Relaxed structures: Rb2Zn3GeAs4

The amount of S in Rb2Zn3GeAs4 was varied, by putting it in place of one As atom in cells of 20 and 10 atoms. In each cell the atoms and the lattice relaxed.

Rb2Zn3GeAs4 (C222), relaxed in PBE+D3(BJ) (CP2K):
{"group": "C222", "cell": {"a": 5.809, "b": 14.487, "c": 5.794}, "sites": [["As", "8l", 0.2431, 0.1068, 0.243], ["Ge", "2a", 0, 0, 0], ["Rb", "4k", 0.25, 0.25, 0.7487], ["Zn", "2b", 0, 0.5, 0], ["Zn", "2c", 0, 0.5, 0.5], ["Zn", "2d", 0, 0, 0.5]]}

S substituting for As in Rb2Zn3GeAs4 (C222), 12.5% S, relaxed in PBEsol (VASP):
20
Lattice="5.5942 5.3499 0.0342 -2.1383 5.4569 5.856 2.131 -5.3759 5.7779" pbc="T T T"
Ge 0.015 0.064 0.059
Rb 2.83 2.692 1.437
Zn -1.032 2.671 2.866
Zn 6.61 2.678 2.95
Zn 5.553 5.342 2.958
Rb 3.871 -0.02 4.366
As 0.846 1.9 4.395
As 4.649 3.469 4.411
Rb 1.716 5.426 4.396
Zn 6.604 2.677 5.819
Ge 5.537 5.356 5.839
Zn -1.003 2.756 5.881
As 1.889 -0.744 7.236
As 5.758 0.733 7.241
Rb 2.807 2.721 7.307
As -0.219 4.684 7.296
As 3.642 6.181 7.303
Zn 0.037 0.128 8.705
As 0.85 1.974 10.208
S 4.913 3.579 10.191

S substituting for As in Rb2Zn3GeAs4 (C222), 12.5% S, relaxed in PBE+D3(BJ) (CP2K):
20
Lattice="5.5574 5.3572 0.0339 -2.1497 5.4904 5.8916 2.145 -5.413 5.8179" pbc="T T T"
Ge 0.022 0.075 0.068
Rb 2.821 2.694 1.434
Zn -1.047 2.683 2.883
Zn 6.568 2.666 2.972
Zn 5.51 5.351 2.979
Rb 3.879 -0.043 4.392
As 0.865 1.917 4.42
Rb 1.689 5.461 4.426
As 4.592 3.471 4.451
Zn 6.569 2.666 5.86
Zn -1.016 2.78 5.907
Ge 5.515 5.371 5.879
As 1.916 -0.75 7.284
As 5.713 0.701 7.286
As -0.211 4.712 7.347
As 3.594 6.185 7.345
Rb 2.79 2.723 7.367
Zn 0.039 0.114 8.773
S 4.858 3.541 10.235
As 0.862 1.99 10.272

S substituting for As in Rb2Zn3GeAs4 (C222), 25% S, relaxed in PBEsol (VASP):
10
Lattice="0.0542 -0.1538 -5.8744 2.1702 -5.4628 -0.1631 -5.4537 -5.3028 -0.0896" pbc="T T T"
Zn -4.28 -8.174 -6.023
Ge 2.102 -5.607 -5.979
As -3.539 -6.229 -4.57
As 0.226 -4.753 -4.496
Rb -2.648 -2.755 -4.461
Zn -3.224 -10.803 -3.193
Zn 1.1 -2.839 -3.044
As -2.462 -8.935 -1.655
Rb -1.616 -5.419 -1.583
S -0.665 -1.968 -1.588

S substituting for As in Rb2Zn3GeAs4 (C222), 25% S, relaxed in PBE+D3(BJ) (CP2K):
10
Lattice="0.0511 -0.1671 -5.9109 2.1774 -5.4986 -0.1743 -5.4282 -5.32 -0.1043" pbc="T T T"
Zn -4.255 -8.205 -6.089
Ge 2.117 -5.64 -6.013
As -3.493 -6.264 -4.606
As 0.214 -4.8 -4.538
Rb -2.636 -2.777 -4.505
Zn -3.184 -10.858 -3.228
Zn 1.072 -2.874 -3.062
As -2.411 -8.969 -1.691
Rb -1.59 -5.461 -1.605
S -0.693 -1.997 -1.61
